Relaxed structures: Li2LaBiSe4

In Li2LaBiSe4, one Se atom in 16 (next to 2 Bi, 1 La and 3 Li) was replaced by P, Cl or Sb. All runs used one cell of 32 atoms, in which the atoms and the lattice relaxed.

Li2LaBiSe4 (P2/m), relaxed in SG4 (VASP):
{"group": "P2/m", "cell": {"a": 6.843, "b": 4.161, "c": 7.18, "beta": 110.46}, "sites": [["Bi", "1g", 0.5, 0, 0.5], ["La", "1e", 0.5, 0.5, 0], ["Li", "1a", 0, 0, 0], ["Li", "1f", 0, 0.5, 0.5], ["Se", "2m", 0.2333, 0, 0.7401], ["Se", "2n", 0.2318, 0.5, 0.2497]]}

Li2LaBiSe4 (P2/m), relaxed in r2SCAN+D3(BJ) (our DFT code):
{"group": "P2/m", "cell": {"a": 6.924, "b": 4.186, "c": 7.225, "beta": 110.33}, "sites": [["Bi", "1g", 0.5, 0, 0.5], ["La", "1e", 0.5, 0.5, 0], ["Li", "1a", 0, 0, 0], ["Li", "1f", 0, 0.5, 0.5], ["Se", "2m", 0.2349, 0, 0.7402], ["Se", "2n", 0.2342, 0.5, 0.2509]]}

Li2LaBiSe4 (P2/m), relaxed in HSE12 (our DFT code):
{"group": "P2/m", "cell": {"a": 6.968, "b": 4.2, "c": 7.254, "beta": 110.16}, "sites": [["Bi", "1g", 0.5, 0, 0.5], ["La", "1e", 0.5, 0.5, 0], ["Li", "1a", 0, 0, 0], ["Li", "1f", 0, 0.5, 0.5], ["Se", "2m", 0.2382, 0, 0.7407], ["Se", "2n", 0.2386, 0.5, 0.2534]]}

P substituting for Se (next to 2 Bi, 1 La and 3 Li) in Li2LaBiSe4 (P2/m), 1 in 16, relaxed in r2SCAN (our DFT code):
32
Lattice="0 -8.4017 0 4.4769 -4.2008 6.8178 -9.4874 0 6.8056" pbc="T T T"
Se 0.997 -2.1 1.718
Se -2.29 -8.406 1.8
P 1.035 -6.301 1.804
Se -2.29 -4.197 1.8
Bi 2.155 -8.287 3.298
Bi 2.155 -4.316 3.298
Bi -4.73 -8.389 3.406
Li -1.19 -6.301 3.398
Bi -4.73 -4.214 3.406
Li -1.258 -2.1 3.458
Se -0.209 -8.403 5.089
Se -3.536 -6.301 5.103
Se -0.209 -4.2 5.089
Se -3.523 -2.1 5.111
La 1.052 -10.502 6.81
Li -2.48 -8.395 6.79
La -6.036 -6.301 6.846
La 0.997 -6.301 6.837
Li -2.48 -4.208 6.79
La -5.987 -2.1 6.827
Se -1.458 -10.502 8.538
Se -1.48 -6.301 8.543
Se -4.815 -8.401 8.596
Se -4.815 -4.202 8.596
Li -3.751 -6.301 10.23
Li -3.817 -10.502 10.272
Se -2.692 -8.394 11.865
Se -6.033 -6.301 11.905
Se -2.692 -4.208 11.865
Se -5.97 -10.502 11.975
Li -5.044 -8.442 13.457
Li -5.044 -4.16 13.457

P substituting for Se (next to 2 Bi, 1 La and 3 Li) in Li2LaBiSe4 (P2/m), 1 in 16, relaxed in PBEsol (our DFT code):
32
Lattice="0 -8.3117 0 4.3517 -4.1558 6.7064 -9.3129 0 6.7541" pbc="T T T"
P 0.959 -6.234 1.741
Se 0.936 -2.078 1.668
Se -2.208 -8.31 1.789
Se -2.208 -4.157 1.789
Bi 2.103 -8.202 3.254
Bi 2.103 -4.265 3.254
Bi -4.646 -8.301 3.384
Li -1.181 -6.234 3.369
Bi -4.646 -4.167 3.384
Li -1.233 -2.078 3.412
Se -0.248 -8.31 5.015
Se -0.248 -4.157 5.015
Se -3.453 -6.234 5.067
Se -3.439 -2.078 5.068
La 1.001 -10.39 6.712
Li -2.472 -8.3 6.733
La 0.962 -6.234 6.739
Li -2.472 -4.168 6.733
La -5.901 -2.078 6.748
La -5.958 -6.234 6.772
Se -1.496 -10.39 8.404
Se -1.508 -6.234 8.412
Se -4.72 -8.31 8.486
Se -4.72 -4.158 8.486
Li -3.76 -10.39 10.105
Li -3.718 -6.234 10.085
Se -2.718 -8.305 11.688
Se -2.718 -4.163 11.688
Se -5.884 -10.39 11.807
Se -5.912 -6.234 11.781
Li -4.989 -12.407 13.391
Li -4.989 -8.372 13.391

P substituting for Se (next to 2 Bi, 1 La and 3 Li) in Li2LaBiSe4 (P2/m), 1 in 16, relaxed in r2SCAN+D3(BJ) (our DFT code):
32
Lattice="0 -8.3377 0 4.4098 -4.1688 6.7527 -9.3881 0 6.7689" pbc="T T T"
Se 0.96 -2.084 1.688
Se -2.24 -8.339 1.792
P 0.996 -6.253 1.771
Se -2.24 -4.167 1.792
Bi 2.125 -8.226 3.271
Bi 2.125 -4.281 3.271
Bi -4.682 -8.326 3.39
Li -1.187 -6.253 3.374
Bi -4.682 -4.18 3.39
Li -1.245 -2.084 3.425
Se -0.237 -8.338 5.034
Se -0.237 -4.169 5.034
Se -3.482 -6.253 5.076
Se -3.469 -2.084 5.081
La 1.025 -10.422 6.746
Li -2.474 -8.331 6.758
La -5.984 -6.253 6.798
La 0.976 -6.253 6.776
Li -2.474 -4.176 6.758
La -5.932 -2.084 6.778
Se -1.48 -10.422 8.457
Se -4.752 -8.337 8.536
Se -1.498 -6.253 8.463
Se -4.752 -4.17 8.536
Li -3.728 -6.253 10.146
Li -3.782 -10.422 10.174
Se -2.704 -8.33 11.754
Se -5.958 -6.253 11.827
Se -2.704 -4.176 11.754
Se -5.907 -10.422 11.881
Li -5.015 -8.383 13.406
Li -5.015 -4.123 13.406

Cl substituting for Se (next to 2 Bi, 1 La and 3 Li) in Li2LaBiSe4 (P2/m), 1 in 16, relaxed in r2SCAN (our DFT code):
32
Lattice="0 -8.5314 0 4.4977 -4.2657 6.8294 -9.5035 0 6.7988" pbc="T T T"
Li 0.038 -8.633 0.273
Li 0.038 -4.164 0.273
Se -2.303 -8.505 1.71
Se -2.303 -4.292 1.71
Se 1.071 -2.133 1.743
Bi -4.763 -4.252 3.423
Li -1.217 -2.133 3.353
Bi -4.763 -0.014 3.423
Bi 2.324 -8.523 3.529
Li -1.424 -6.399 3.497
Bi 2.324 -4.274 3.529
Se -0.18 -8.502 5.039
Se -0.18 -4.296 5.039
Se -3.56 -6.399 5.099
Se -3.534 -2.133 5.06
La 0.957 -10.664 6.797
La -5.999 -6.399 6.771
La 0.999 -6.399 6.835
La -6.001 -2.133 6.806
Li -2.531 -8.542 6.912
Li -2.531 -4.255 6.912
Cl -8.622 -6.399 8.037
Se -1.462 -10.664 8.531
Se -4.813 -8.512 8.53
Se -4.813 -4.285 8.53
Se -1.451 -6.399 8.551
Li -3.691 -10.664 10.137
Li -3.72 -6.399 10.16
Se -6.081 -10.664 11.766
Se -2.688 -8.529 11.861
Se -6.017 -6.399 11.893
Se -2.688 -4.268 11.861

Cl substituting for Se (next to 2 Bi, 1 La and 3 Li) in Li2LaBiSe4 (P2/m), 1 in 16, relaxed in PBEsol (our DFT code):
32
Lattice="0 -8.4422 0 4.3741 -4.2211 6.6996 -9.3373 0 6.7321" pbc="T T T"
Li 0.052 -4.134 0.132
Li 0.052 -0.088 0.132
Se -2.249 -8.416 1.712
Se -2.249 -4.248 1.712
Se 1.016 -2.111 1.715
Li -1.229 -2.111 3.322
Bi 2.245 -8.456 3.444
Li -1.372 -6.332 3.411
Bi -4.675 -4.213 3.377
Bi 2.245 -4.207 3.444
Bi -4.675 -0.008 3.377
Se -0.24 -8.414 4.955
Se -0.24 -4.249 4.955
Se -3.449 -2.111 5.024
Se -3.474 -6.332 5.057
La 0.895 -10.553 6.685
Li -2.502 -8.448 6.746
La -5.893 -6.332 6.705
La 0.944 -6.332 6.72
Li -2.502 -4.215 6.746
La -5.897 -2.111 6.73
Cl -8.449 -6.332 8.051
Se -1.503 -10.553 8.401
Se -4.728 -8.428 8.445
Se -1.492 -6.332 8.412
Se -4.728 -4.235 8.445
Li -3.674 -10.553 10.032
Li -3.703 -6.332 10.053
Se -5.967 -10.553 11.666
Se -2.729 -8.444 11.706
Se -2.729 -4.219 11.706
Se -5.924 -6.332 11.755

Cl substituting for Se (next to 2 Bi, 1 La and 3 Li) in Li2LaBiSe4 (P2/m), 1 in 16, relaxed in SG4 (VASP):
32
Lattice="0 -8.4245 0 4.3565 -4.2123 6.6763 -9.3137 0 6.7178" pbc="T T T"
Li 0.043 -4.126 0.11
Li 0.043 -0.086 0.11
Se -2.241 -8.4 1.712
Se -2.241 -4.237 1.712
Se 1.008 -2.106 1.711
Li -1.232 -2.106 3.316
Bi 2.235 -8.441 3.429
Li -1.36 -6.318 3.388
Bi -4.663 -4.205 3.369
Bi 2.235 -4.195 3.429
Bi -4.663 -0.008 3.369
Se -0.251 -8.398 4.935
Se -0.251 -4.239 4.935
Se -3.461 -6.318 5.047
Se -3.435 -2.106 5.014
La 0.884 -10.531 6.664
Li -2.494 -8.427 6.716
La -5.877 -6.318 6.695
La 0.934 -6.318 6.697
Li -2.494 -4.21 6.716
La -5.88 -2.106 6.716
Cl -8.427 -6.318 8.048
Se -1.51 -10.531 8.378
Se -4.712 -8.412 8.434
Se -1.499 -6.318 8.388
Se -4.712 -4.224 8.434
Li -3.671 -10.531 10.011
Li -3.7 -6.318 10.034
Se -5.95 -10.531 11.644
Se -2.731 -8.428 11.673
Se -5.909 -6.318 11.728
Se -2.731 -4.209 11.673

Cl substituting for Se (next to 2 Bi, 1 La and 3 Li) in Li2LaBiSe4 (P2/m), 1 in 16, relaxed in r2SCAN+D3(BJ) (our DFT code):
32
Lattice="0 -8.4669 0 4.4371 -4.2334 6.7587 -9.3958 0 6.7419" pbc="T T T"
Li 0.053 -4.133 0.187
Li 0.053 -0.101 0.187
Se -2.263 -8.441 1.714
Se -2.263 -4.26 1.714
Se 1.037 -2.117 1.732
Li -1.215 -2.117 3.336
Li -1.381 -6.35 3.443
Bi -4.706 -4.225 3.388
Bi -4.706 -0.009 3.388
Se -0.213 -8.436 4.986
Se -0.213 -4.264 4.986
Se -3.469 -2.117 5.031
Se -3.504 -6.35 5.072
La 0.937 -10.584 6.729
La -5.94 -6.35 6.735
Li -2.499 -8.47 6.792
La 0.976 -6.35 6.771
Li -2.499 -4.23 6.792
La -5.927 -2.117 6.755
Cl -8.559 -6.35 8
Se -1.475 -10.584 8.453
Se -4.736 -8.45 8.476
Se -1.466 -6.35 8.472
Se -4.736 -4.25 8.476
Li -3.665 -10.584 10.072
Li -3.689 -6.35 10.095
Bi -7.106 -8.458 10.221
Bi -7.106 -4.243 10.221
Se -5.997 -10.584 11.674
Se -2.701 -8.467 11.766
Se -5.934 -6.35 11.803
Se -2.701 -4.233 11.766

Cl substituting for Se (next to 2 Bi, 1 La and 3 Li) in Li2LaBiSe4 (P2/m), 1 in 16, relaxed in HSE06 (our DFT code):
32
Lattice="0 -8.4878 0 4.4897 -4.2439 6.8328 -9.4968 0 6.8089" pbc="T T T"
Li 0.012 -8.597 0.345
Li 0.012 -4.134 0.345
Se -2.307 -8.462 1.714
Se -2.307 -4.269 1.714
Se 1.075 -2.122 1.732
Li -1.18 -2.122 3.319
Bi -4.759 -4.228 3.445
Bi -4.759 -0.015 3.445
Bi 2.329 -8.43 3.549
Li -1.44 -6.366 3.519
Bi 2.329 -4.302 3.549
Se -0.173 -8.451 5.033
Se -0.173 -4.28 5.033
Se -3.572 -6.366 5.104
Se -3.537 -2.122 5.065
La 0.976 -10.61 6.78
La -6.015 -6.366 6.784
La 1 -6.366 6.84
La -6.009 -2.122 6.825
Li -2.538 -8.507 6.993
Li -2.538 -4.225 6.993
Cl -8.664 -6.366 7.921
Se -1.446 -10.61 8.531
Se -4.806 -8.465 8.533
Se -4.806 -4.267 8.533
Se -1.445 -6.366 8.557
Li -3.706 -10.61 10.122
Li -3.705 -6.366 10.145
Se -6.11 -10.61 11.725
Se -2.665 -8.48 11.84
Se -2.665 -4.252 11.84
Se -6.003 -6.366 11.92

Sb substituting for Se (next to 2 Bi, 1 La and 3 Li) in Li2LaBiSe4 (P2/m), 1 in 16, spin-polarized, relaxed in r2SCAN (our DFT code):
32
Lattice="0 -8.4114 0 4.394 -4.2057 6.7096 -9.9446 0 7.1089" pbc="T T T"
Sb 0.661 -6.309 1.58
Se -2.557 -8.447 2.059
Se -2.557 -4.171 2.059
Li -1.576 -6.309 3.696
Li -1.577 -2.103 3.73
Se -0.319 -8.443 5.124
Se 3.259 -6.309 5.05
Se -0.319 -4.175 5.124
Se -3.849 -6.309 5.304
Se -3.836 -2.103 5.303
Li -2.535 -8.437 6.588
Li -2.535 -4.18 6.588
La 0.828 -6.309 6.849
La 0.909 -10.514 6.885
La -6.284 -6.309 7.051
La -6.263 -2.103 7.057
Se -1.702 -10.514 8.499
Se -1.763 -6.309 8.51
Se -8.891 -2.103 8.648
Se -5.296 -8.409 8.948
Se -5.296 -4.208 8.948
Bi -0.603 -8.403 10.187
Bi -0.603 -4.214 10.187
Bi -7.814 -8.415 10.307
Bi -7.814 -4.202 10.307
Li -4.189 -6.309 10.459
Li -4.286 -10.514 10.632
Se -3.051 -8.399 12.003
Se -3.051 -4.218 12.003
Se -6.386 -10.514 12.508
Li -5.309 -8.185 13.268
Li -5.309 -4.433 13.268

Sb substituting for Se (next to 2 Bi, 1 La and 3 Li) in Li2LaBiSe4 (P2/m), 1 in 16, spin-polarized, relaxed in PBEsol (our DFT code):
32
Lattice="0 -8.3538 0 4.3108 -4.1769 6.6237 -9.6276 0 6.9336" pbc="T T T"
Sb 0.592 -6.265 1.552
Se 0.968 -2.088 1.552
Se -2.403 -8.385 1.941
Se -2.403 -4.146 1.941
Li -1.411 -2.088 3.532
Li -1.516 -6.265 3.614
Se -0.309 -8.379 5.018
Se -0.309 -4.151 5.018
Se -3.684 -6.265 5.178
Se -3.652 -2.088 5.164
Li -2.507 -8.377 6.614
Li -2.507 -4.154 6.614
La 0.829 -6.265 6.728
La 0.905 -10.442 6.756
La -6.091 -6.265 6.901
La -6.065 -2.088 6.898
Se -1.671 -10.442 8.368
Se -1.72 -6.265 8.366
Se -5.018 -8.355 8.707
Se -5.018 -4.176 8.707
Bi -0.522 -8.335 10.04
Bi -0.522 -4.196 10.04
Bi -7.525 -8.358 10.125
Bi -7.525 -4.172 10.125
Li -4.003 -6.265 10.244
Li -3.999 -10.442 10.298
Se -2.92 -8.342 11.782
Se -2.92 -4.189 11.782
Se -6.382 -6.265 11.89
Se -6.123 -10.442 12.195
Li -5.136 -8.126 13.172
Li -5.136 -4.405 13.172

Sb substituting for Se (next to 2 Bi, 1 La and 3 Li) in Li2LaBiSe4 (P2/m), 1 in 16, spin-polarized, relaxed in r2SCAN+D3(BJ) (our DFT code):
32
Lattice="0 -8.3634 0 4.348 -4.1817 6.6685 -9.7556 0 7.0098" pbc="T T T"
Sb 0.646 -6.273 1.571
Se 0.993 -2.091 1.552
Se -2.47 -8.4 2
Se -2.47 -4.145 2
Li -1.53 -6.273 3.644
Li -1.483 -2.091 3.62
Se 3.26 -6.273 5.006
Se -0.32 -8.394 5.065
Se -0.32 -4.151 5.065
Se -3.737 -6.273 5.228
Se -3.726 -2.091 5.228
Li -2.509 -8.391 6.6
Li -2.509 -4.155 6.6
La 0.908 -10.454 6.82
La 0.831 -6.273 6.784
La -6.154 -6.273 6.968
La -6.143 -2.091 6.972
Se -1.693 -10.454 8.436
Se -1.743 -6.273 8.438
Se -5.126 -8.366 8.827
Se -5.126 -4.179 8.827
Bi -0.555 -8.349 10.111
Bi -0.555 -4.196 10.111
Bi -7.644 -8.37 10.208
Bi -7.644 -4.176 10.208
Li -4.073 -6.273 10.346
Li -4.108 -10.454 10.443
Se -2.975 -8.352 11.885
Se -2.975 -4.193 11.885
Se -6.232 -10.454 12.332
Li -5.199 -8.142 13.21
Li -5.199 -4.403 13.21

Sb substituting for Se (next to 2 Bi, 1 La and 3 Li) in Li2LaBiSe4 (P2/m), 1 in 16, spin-polarized, relaxed in HSE12 (our DFT code):
32
Lattice="0 -8.3752 0 4.3506 -4.1876 6.666 -9.9779 0 7.1489" pbc="T T T"
Sb 0.659 -6.281 1.567
Se -2.582 -8.41 2.101
Se -2.582 -4.153 2.101
Li -1.575 -6.281 3.688
Li -1.639 -2.094 3.78
Se 3.188 -6.281 4.989
Se -0.347 -8.408 5.106
Se -0.347 -4.155 5.106
Se -3.893 -6.281 5.315
Se -3.87 -2.094 5.316
Se 3.565 -10.469 5.473
Li -2.549 -8.386 6.53
Li -2.549 -4.177 6.53
La 0.786 -6.281 6.827
La 0.862 -10.469 6.87
La -6.322 -6.281 7.075
La -6.285 -2.094 7.071
Se -1.732 -10.469 8.47
Se -1.795 -6.281 8.478
Se -8.924 -2.094 8.624
Se -5.372 -8.376 8.994
Se -5.372 -4.187 8.994
Bi -0.659 -8.371 10.146
Bi -0.659 -4.192 10.146
Bi -7.874 -8.401 10.312
Bi -7.874 -4.162 10.312
Li -4.262 -6.281 10.479
Li -4.38 -10.469 10.698
Se -3.114 -8.362 11.981
Se -3.114 -4.201 11.981
Li -5.352 -8.104 13.227
Li -5.352 -4.459 13.227

Sb substituting for Se (next to 2 Bi, 1 La and 3 Li) in Li2LaBiSe4 (P2/m), 1 in 16, spin-polarized, relaxed in HSE06 (our DFT code):
32
Lattice="0 -8.3794 0 4.3523 -4.1897 6.665 -9.9868 0 7.1511" pbc="T T T"
Sb 0.652 -6.285 1.561
Se -2.581 -8.414 2.101
Se -2.581 -4.155 2.101
Li -1.58 -6.285 3.687
Li -1.643 -2.095 3.781
Se 3.193 -6.285 4.992
Se -0.345 -8.412 5.106
Se -0.345 -4.157 5.106
Se -3.897 -6.285 5.318
Se -3.874 -2.095 5.319
Se 3.557 -10.474 5.45
Li -2.546 -8.39 6.538
Li -2.546 -4.179 6.538
La 0.787 -6.285 6.829
La 0.865 -10.474 6.871
La -6.33 -6.285 7.078
La -6.292 -2.095 7.074
Se -1.735 -10.474 8.462
Se -1.799 -6.285 8.471
Se -8.933 -2.095 8.624
Se -5.375 -8.379 8.993
Se -5.375 -4.19 8.993
Bi -0.663 -8.375 10.148
Bi -0.663 -4.195 10.148
Bi -7.883 -8.402 10.316
Bi -7.883 -4.167 10.316
Li -4.28 -6.285 10.486
Li -4.392 -10.474 10.698
Se -3.118 -8.367 11.98
Se -3.118 -4.203 11.98
Li -5.356 -8.115 13.235
Li -5.356 -4.454 13.235
